Relaxed structures: TiW3

Films of TiW3 with (0001) faces were cut to different thicknesses. Each has the bulk's composition, and bare surfaces. Indices refer to the conventional cell of the ordered crystal (R-3m). On the cubic axes of the simpler crystal in which Ti and W aren't told apart, (0001) is of the type {111}. The in-plane lattice was held at the bulk's, and all atoms relaxed.

TiW3 (R-3m), relaxed in r2SCAN:
{"group": "R-3m", "cell": {"a": 8.905, "c": 2.767}, "sites": [["Ti", "3a", 0, 0, 0], ["W", "9e", 0, 0.5, 0]]}

TiW3 (R-3m), relaxed in r2SCAN+rVV10+SOC:
{"group": "R-3m", "cell": {"a": 8.888, "c": 2.759}, "sites": [["Ti", "3a", 0, 0, 0], ["W", "9e", 0, 0.5, 0]]}

The (0001) surface of TiW3 (R-3m), 3.7 Å film, relaxed in r2SCAN:
16
Lattice="8.905 0 0 -4.4525 7.7119 0 0 0 15.7465" pbc="T T F"
Ti 0 5.141 6.509
W 1.712 0.988 6.831
W 7.193 0.988 6.831
W 4.452 5.735 6.831
Ti 4.452 2.571 7.014
W 0 2.599 7.779
W -2.201 6.412 7.779
W 2.201 6.412 7.779
W -2.201 3.87 7.967
W 2.201 3.87 7.967
W 0 7.683 7.967
Ti 0 0 8.733
W 2.74 1.582 8.915
W 6.165 1.582 8.915
W 4.452 4.548 8.915
Ti 0 5.141 9.238

The (0001) surface of TiW3 (R-3m), 3.7 Å film, relaxed in PBEsol:
16
Lattice="8.8594 0 0 -4.4297 7.6725 0 0 0 15.7465" pbc="T T F"
Ti 0 5.115 6.537
W 1.675 0.967 6.845
W 7.184 0.967 6.845
W 4.43 5.738 6.845
Ti 4.43 2.557 6.971
W 0 2.579 7.81
W -2.196 6.383 7.81
W 2.196 6.383 7.81
W -2.196 3.847 7.936
W 2.196 3.847 7.936
W 0 7.651 7.936
Ti 0 0 8.775
W 2.755 1.59 8.901
W 6.105 1.59 8.901
W 4.43 4.492 8.901
Ti 0 5.115 9.209

The (0001) surface of TiW3 (R-3m), 3.7 Å film, relaxed in r2SCAN+rVV10+SOC:
16
Lattice="8.888 0 0 -4.444 7.6972 0 0 0 15.7465" pbc="T T F"
Ti 0 5.131 6.516
W 1.699 0.981 6.832
W 7.189 0.981 6.832
W 4.444 5.736 6.832
Ti 4.444 2.566 6.986
W 0 2.589 7.795
W -2.202 6.403 7.795
W 2.202 6.403 7.795
W -2.202 3.86 7.952
W 2.202 3.86 7.952
W 0 7.674 7.952
Ti 0 0 8.76
W 2.745 1.585 8.915
W 6.143 1.585 8.915
W 4.444 4.527 8.915
Ti 0 5.131 9.23

The (0001) surface of TiW3 (R-3m), 4.6 Å film, relaxed in r2SCAN:
20
Lattice="8.905 0 0 -4.4525 7.7119 0 0 0 16.662" pbc="T T F"
Ti 0 5.141 6.53
W 2.294 1.325 6.772
W 6.611 1.325 6.772
W 4.452 5.063 6.772
W 0 2.567 7.477
W -2.229 6.428 7.477
W 2.229 6.428 7.477
Ti 4.452 2.571 7.551
Ti 0 0 8.331
W 4.452 0 8.331
W -2.226 3.856 8.331
W 2.226 3.856 8.331
Ti 0 5.141 9.111
W 2.223 1.284 9.185
W 6.682 1.284 9.185
W 4.452 5.145 9.185
W 0 2.649 9.89
W -2.158 6.387 9.89
W 2.158 6.387 9.89
Ti 4.452 2.571 10.132

The (0001) surface of TiW3 (R-3m), 4.6 Å film, relaxed in PBEsol:
20
Lattice="8.8594 0 0 -4.4297 7.6725 0 0 0 16.662" pbc="T T F"
Ti 0 5.115 6.551
W 2.291 1.323 6.777
W 6.568 1.323 6.777
W 4.43 5.027 6.777
W 0 2.546 7.475
W -2.225 6.4 7.475
W 2.225 6.4 7.475
Ti 4.43 2.557 7.57
Ti 0 0 8.331
W 4.43 0 8.331
W -2.215 3.836 8.331
W 2.215 3.836 8.331
Ti 0 5.115 9.092
W 2.205 1.273 9.187
W 6.655 1.273 9.187
W 4.43 5.127 9.187
W 0 2.645 9.885
W -2.139 6.35 9.885
W 2.139 6.35 9.885
Ti 4.43 2.557 10.111

The (0001) surface of TiW3 (R-3m), 4.6 Å film, relaxed in r2SCAN+rVV10+SOC:
20
Lattice="8.888 0 0 -4.444 7.6972 0 0 0 16.662" pbc="T T F"
Ti 0 5.131 6.525
W 2.284 1.319 6.767
W 6.604 1.319 6.767
W 4.444 5.06 6.767
W 0 2.565 7.477
Ti 4.444 2.566 7.543
W -2.223 6.415 7.477
W 2.223 6.415 7.477
Ti 0 0 8.331
W 4.444 0 8.331
W -2.222 3.849 8.331
W 2.222 3.849 8.331
Ti 0 5.131 9.119
W 2.221 1.283 9.185
W 6.667 1.283 9.185
W 4.444 5.132 9.185
W 0 2.637 9.895
W -2.16 6.379 9.895
W 2.16 6.379 9.895
Ti 4.444 2.566 10.137

The (0001) surface of TiW3 (R-3m), 5.5 Å film, relaxed in r2SCAN:
24
Lattice="8.905 0 0 -4.4525 7.7119 0 0 0 17.5775" pbc="T T F"
Ti 0 5.141 6.574
W 2.205 1.273 6.85
W 6.7 1.273 6.85
W 4.452 5.166 6.85
Ti 4.452 2.571 7.41
W 0 2.587 7.512
W -2.212 6.418 7.512
W 2.212 6.418 7.512
Ti 0 0 8.214
W -2.222 3.859 8.219
W 2.222 3.859 8.219
W 0 7.707 8.219
W 2.222 1.283 9.358
W 6.683 1.283 9.358
Ti 0 5.141 9.364
W 4.452 5.146 9.358
W 0 2.554 10.065
W -2.241 6.435 10.065
W 2.241 6.435 10.065
Ti 4.452 2.571 10.168
W -2.205 3.869 10.727
W 2.205 3.869 10.727
W 0 7.687 10.727
Ti 0 0 11.004

The (0001) surface of TiW3 (R-3m), 5.5 Å film, relaxed in PBEsol:
24
Lattice="8.8594 0 0 -4.4297 7.6725 0 0 0 17.5775" pbc="T T F"
Ti 0 5.115 6.6
W 2.202 1.271 6.856
W 6.658 1.271 6.856
W 4.43 5.13 6.856
Ti 4.43 2.557 7.416
W 0 2.571 7.515
W -2.203 6.387 7.515
W 2.203 6.387 7.515
Ti 0 0 8.208
W -2.212 3.838 8.212
W 2.212 3.838 8.212
W 0 7.669 8.212
W 2.212 1.277 9.365
W 6.648 1.277 9.365
Ti 0 5.115 9.37
W 4.43 5.119 9.365
W 0 2.544 10.062
W -2.227 6.401 10.062
W 2.227 6.401 10.062
Ti 4.43 2.557 10.162
W -2.202 3.844 10.721
W 2.202 3.844 10.721
W 0 7.657 10.721
Ti 0 0 10.977

The (0001) surface of TiW3 (R-3m), 5.5 Å film, relaxed in r2SCAN+rVV10+SOC:
24
Lattice="8.888 0 0 -4.444 7.6972 0 0 0 17.5775" pbc="T T F"
Ti 0 5.131 6.581
W 2.209 1.275 6.837
W 6.679 1.275 6.837
W 4.444 5.147 6.837
Ti 4.444 2.566 7.413
W 0 2.577 7.515
W -2.212 6.409 7.515
W 2.212 6.409 7.515
Ti 0 0 8.215
W -2.22 3.85 8.223
W 2.22 3.85 8.223
W 0 7.695 8.223
W 2.22 1.282 9.354
W 6.668 1.282 9.354
Ti 0 5.131 9.362
W 4.444 5.133 9.354
W 0 2.554 10.062
W -2.232 6.42 10.062
W 2.232 6.42 10.062
Ti 4.444 2.566 10.164
W -2.209 3.856 10.741
W 2.209 3.856 10.741
W 0 7.682 10.741
Ti 0 0 10.996
